Relaxed structures: TaWMo

The outermost plane of Mo on both faces of a (100) film of TaWMo was replaced by Ti, Co or Nb. The film has 24 atoms in its cell. They relaxed, at the in-plane lattice that an earlier step gave it.

A (100) film of TaWMo, about 13 Å thick, relaxed in PBEsol:
24
Lattice="3.1757 0 0 0 9.5824 0 0 0 24.1187" pbc="T T F"
Ta 1.588 7.999 6.463
Mo 1.588 1.248 6.614
W 1.588 5.126 6.659
Ta 0 3.188 7.951
Mo 0 6.418 8.131
W 0 9.573 8.13
Mo 1.588 1.569 9.66
W 1.588 4.821 9.658
Ta 1.588 7.978 9.739
Ta 0 3.182 11.225
W 0 0.038 11.293
Mo 0 6.355 11.286
Mo 1.588 1.563 12.833
W 1.588 4.829 12.825
Ta 1.588 7.973 12.893
Ta 0 3.187 14.38
W 0 0.03 14.461
Mo 0 6.36 14.459
Mo 1.588 1.627 15.987
W 1.588 4.782 15.989
Ta 1.588 7.979 16.167
W 0 0.335 17.46
Mo 0 6.039 17.505
Ta 0 3.207 17.656

A (100) film of TaWMo, about 13 Å thick, with Ti for the outermost Mo, relaxed in PBEsol:
24
Lattice="3.1757 0 0 0 9.5824 0 0 0 24.1953" pbc="T T F"
Ti 1.588 1.454 6.511
Ta 1.588 8.039 6.626
W 1.588 4.824 6.787
W 0 0.027 8.1
Ta 0 3.175 8.111
Mo 0 6.369 8.122
Mo 1.588 1.572 9.696
W 1.588 4.846 9.74
Ta 1.588 7.991 9.711
W 0 0.049 11.315
Ta 0 3.19 11.316
Mo 0 6.375 11.328
Mo 1.588 1.584 12.867
W 1.588 4.84 12.88
Ta 1.588 7.981 12.879
W 0 0.055 14.456
Ta 0 3.2 14.484
Mo 0 6.363 14.5
Mo 1.588 1.577 16.073
W 1.588 4.819 16.095
Ta 1.588 7.966 16.084
W 0 0.033 17.408
Ta 0 3.247 17.569
Ti 0 6.246 17.685

A (100) film of TaWMo, about 13 Å thick, with Co for the outermost Mo, relaxed in PBEsol:
24
Lattice="3.1757 0 0 0 9.5824 0 0 0 24.1953" pbc="T T F"
W 1.588 4.831 6.749
Ta 1.588 8.095 6.674
Co 1.588 1.514 6.909
W 0 0.044 8.128
Ta 0 3.159 8.066
Mo 0 6.375 8.121
Mo 1.588 1.554 9.73
W 1.588 4.831 9.717
Ta 1.588 7.958 9.734
W 0 0.027 11.318
Ta 0 3.175 11.288
Mo 0 6.349 11.32
Mo 1.588 1.558 12.876
W 1.588 4.818 12.878
Ta 1.588 7.966 12.908
W 0 0.04 14.479
Ta 0 3.167 14.461
Mo 0 6.345 14.465
Mo 1.588 1.584 16.075
W 1.588 4.835 16.067
Ta 1.588 7.95 16.13
Co 0 6.305 17.286
W 0 0.04 17.446
Ta 0 3.304 17.522

A (100) film of TaWMo, about 13 Å thick, with Nb for the outermost Mo, relaxed in PBEsol:
24
Lattice="3.1757 0 0 0 9.5824 0 0 0 24.1953" pbc="T T F"
Nb 1.588 1.278 6.527
Ta 1.588 7.902 6.514
W 1.588 5.114 6.706
Ta 0 3.203 8.016
W 0 9.558 8.132
Mo 0 6.401 8.201
Mo 1.588 1.581 9.659
W 1.588 4.832 9.725
Ta 1.588 7.999 9.762
W 0 0.057 11.32
Ta 0 3.194 11.277
Mo 0 6.376 11.343
Mo 1.588 1.585 12.853
W 1.588 4.848 12.876
Ta 1.588 7.986 12.919
Ta 0 3.208 14.433
W 0 0.041 14.471
Mo 0 6.372 14.536
Mo 1.588 1.61 15.995
W 1.588 4.766 16.064
Ta 1.588 7.994 16.179
W 0 0.323 17.489
Ta 0 3.111 17.681
Nb 0 6.069 17.668
